Relaxed structures: Cd4Zn4Se7Te

Shear strain was applied to Cd4Zn4Se7Te between [001] and [100]. The strain is the decrease of the right angle between them, in hundredths of a radian. Indices refer to the conventional cell of the ordered crystal (Pmm2). On the tetragonal axes of the simpler crystal in which Se and Te aren't told apart, [001] is of the type <001> and [100] is of the type <100>. Only the atoms relaxed in the strained cells.

Cd4Zn4Se7Te (Pmm2), +1.5% shear strain between [001] and [100], relaxed in HSE06 (VASP):
{"group": "Pm", "cell": {"a": 4.217, "b": 8.406, "c": 12.025, "beta": 90.86}, "sites": [["Cd", "2c", 0.9956, 0.2391, 0.5072], ["Cd", "2c", 0.9968, 0.2492, 0.9976], ["Se", "1a", 0.0026, 0, 0.3629], ["Se", "1a", 0.0029, 0, 0.8639], ["Se", "1b", 0.0023, 0.5, 0.8633], ["Se", "2c", 0.5004, 0.247, 0.6407], ["Se", "2c", 0.5014, 0.2459, 0.131], ["Te", "1b", 0.0047, 0.5, 0.3652], ["Zn", "1a", 0.4996, 0, 0.7541], ["Zn", "1a", 0.4999, 0, 0.2499], ["Zn", "1b", 0.4991, 0.5, 0.751], ["Zn", "1b", 0.5007, 0.5, 0.2367]]}

Cd4Zn4Se7Te (Pmm2), +1.5% shear strain between [001] and [100], relaxed in PBEsol (VASP):
{"group": "Pm", "cell": {"a": 4.174, "b": 8.319, "c": 11.919, "beta": 90.86}, "sites": [["Cd", "2c", 0.9951, 0.2388, 0.5073], ["Cd", "2c", 0.9966, 0.2493, 0.9976], ["Se", "1a", 0.0028, 0, 0.3622], ["Se", "1a", 0.003, 0, 0.8635], ["Se", "1b", 0.0023, 0.5, 0.8626], ["Se", "2c", 0.5001, 0.247, 0.6412], ["Se", "2c", 0.5014, 0.2458, 0.1316], ["Te", "1b", 0.0055, 0.5, 0.365], ["Zn", "1a", 0.4995, 0, 0.7543], ["Zn", "1a", 0.4999, 0, 0.2499], ["Zn", "1b", 0.4989, 0.5, 0.7508], ["Zn", "1b", 0.5014, 0.5, 0.2366]]}

Cd4Zn4Se7Te (Pmm2), +1.5% shear strain between [001] and [100], relaxed in r2SCAN (VASP):
{"group": "Pm", "cell": {"a": 4.199, "b": 8.367, "c": 12.019, "beta": 90.86}, "sites": [["Cd", "2c", 0.995, 0.2386, 0.5073], ["Cd", "2c", 0.9961, 0.249, 0.9975], ["Se", "1a", 0.0027, 0, 0.3619], ["Se", "1a", 0.0036, 0, 0.863], ["Se", "1b", 0.003, 0.5, 0.8626], ["Se", "2c", 0.5002, 0.2471, 0.6416], ["Se", "2c", 0.501, 0.2459, 0.1317], ["Te", "1b", 0.0051, 0.5, 0.3647], ["Zn", "1a", 0.4998, 0, 0.2497], ["Zn", "1a", 0.5003, 0, 0.7538], ["Zn", "1b", 0.4998, 0.5, 0.7513], ["Zn", "1b", 0.5009, 0.5, 0.2368]]}

Cd4Zn4Se7Te (Pmm2), +3% shear strain between [001] and [100], relaxed in HSE06 (VASP):
{"group": "Pm", "cell": {"a": 4.217, "b": 8.406, "c": 12.026, "beta": 91.72}, "sites": [["Cd", "2c", 0.9905, 0.2392, 0.5071], ["Cd", "2c", 0.9932, 0.249, 0.9975], ["Se", "1a", 0.0055, 0, 0.3631], ["Se", "1a", 0.006, 0, 0.8639], ["Se", "1b", 0.005, 0.5, 0.8635], ["Se", "2c", 0.5003, 0.2471, 0.6407], ["Se", "2c", 0.5025, 0.2459, 0.131], ["Te", "1b", 0.0099, 0.5, 0.3652], ["Zn", "1a", 0.4996, 0, 0.754], ["Zn", "1a", 0.5003, 0, 0.2499], ["Zn", "1b", 0.4988, 0.5, 0.7511], ["Zn", "1b", 0.5021, 0.5, 0.2366]]}

Cd4Zn4Se7Te (Pmm2), +3% shear strain between [001] and [100], relaxed in PBEsol (VASP):
{"group": "Pm", "cell": {"a": 4.174, "b": 8.319, "c": 11.92, "beta": 91.72}, "sites": [["Cd", "2c", 0.9893, 0.2388, 0.5072], ["Cd", "2c", 0.9929, 0.2493, 0.9975], ["Se", "1a", 0.0059, 0, 0.3623], ["Se", "1a", 0.0065, 0, 0.8635], ["Se", "1b", 0.005, 0.5, 0.8627], ["Se", "2c", 0.4997, 0.247, 0.6412], ["Se", "2c", 0.5026, 0.2458, 0.1316], ["Te", "1b", 0.0119, 0.5, 0.3651], ["Zn", "1a", 0.4996, 0, 0.7542], ["Zn", "1a", 0.5002, 0, 0.2499], ["Zn", "1b", 0.4982, 0.5, 0.7508], ["Zn", "1b", 0.5038, 0.5, 0.2366]]}

Cd4Zn4Se7Te (Pmm2), +3% shear strain between [001] and [100], relaxed in r2SCAN (VASP):
{"group": "Pm", "cell": {"a": 4.199, "b": 8.367, "c": 12.02, "beta": 91.72}, "sites": [["Cd", "2c", 0.9898, 0.2387, 0.5072], ["Cd", "2c", 0.9921, 0.249, 0.9975], ["Se", "1a", 0.0064, 0, 0.3621], ["Se", "1a", 0.0068, 0, 0.863], ["Se", "1b", 0.006, 0.5, 0.8627], ["Se", "2c", 0.5002, 0.2472, 0.6415], ["Se", "2c", 0.502, 0.2458, 0.1317], ["Te", "1b", 0.0101, 0.5, 0.3649], ["Zn", "1a", 0.5002, 0, 0.7537], ["Zn", "1a", 0.5008, 0, 0.2499], ["Zn", "1b", 0.4997, 0.5, 0.7512], ["Zn", "1b", 0.5018, 0.5, 0.2368]]}

Cd4Zn4Se7Te (Pmm2), +4.5% shear strain between [001] and [100], relaxed in HSE06 (VASP):
{"group": "Pm", "cell": {"a": 4.217, "b": 8.406, "c": 12.028, "beta": 92.58}, "sites": [["Cd", "2c", 0.9852, 0.2392, 0.507], ["Cd", "2c", 0.9896, 0.2492, 0.9974], ["Se", "1a", 0.0081, 0, 0.3632], ["Se", "1a", 0.009, 0, 0.8641], ["Se", "1b", 0.0077, 0.5, 0.8634], ["Se", "2c", 0.5002, 0.247, 0.6407], ["Se", "2c", 0.5037, 0.2459, 0.131], ["Te", "1b", 0.0154, 0.5, 0.3655], ["Zn", "1a", 0.4994, 0, 0.7541], ["Zn", "1a", 0.5004, 0, 0.2498], ["Zn", "1b", 0.4986, 0.5, 0.7509], ["Zn", "1b", 0.5038, 0.5, 0.2367]]}

Cd4Zn4Se7Te (Pmm2), +4.5% shear strain between [001] and [100], relaxed in PBEsol (VASP):
{"group": "Pm", "cell": {"a": 4.175, "b": 8.319, "c": 11.921, "beta": 92.58}, "sites": [["Cd", "2c", 0.9839, 0.2389, 0.507], ["Cd", "2c", 0.9889, 0.2493, 0.9974], ["Se", "1a", 0.0089, 0, 0.3625], ["Se", "1a", 0.0099, 0, 0.8637], ["Se", "1b", 0.0078, 0.5, 0.8628], ["Se", "2c", 0.4996, 0.247, 0.6412], ["Se", "2c", 0.5037, 0.2458, 0.1316], ["Te", "1b", 0.0178, 0.5, 0.3653], ["Zn", "1a", 0.4996, 0, 0.7542], ["Zn", "1a", 0.5004, 0, 0.2498], ["Zn", "1b", 0.4978, 0.5, 0.7507], ["Zn", "1b", 0.5056, 0.5, 0.2366]]}

Cd4Zn4Se7Te (Pmm2), +4.5% shear strain between [001] and [100], relaxed in r2SCAN (VASP):
{"group": "Pm", "cell": {"a": 4.2, "b": 8.367, "c": 12.022, "beta": 92.58}, "sites": [["Cd", "2c", 0.9846, 0.2391, 0.5071], ["Cd", "2c", 0.9881, 0.2486, 0.9974], ["Se", "1a", 0.0089, 0, 0.3625], ["Se", "1a", 0.0108, 0, 0.8629], ["Se", "1b", 0.0101, 0.5, 0.8631], ["Se", "2c", 0.5002, 0.2474, 0.6415], ["Se", "2c", 0.5028, 0.2456, 0.1317], ["Te", "1b", 0.0146, 0.5, 0.3648], ["Zn", "1a", 0.5003, 0, 0.2502], ["Zn", "1a", 0.5011, 0, 0.7533], ["Zn", "1b", 0.5009, 0.5, 0.7515], ["Zn", "1b", 0.5021, 0.5, 0.2365]]}
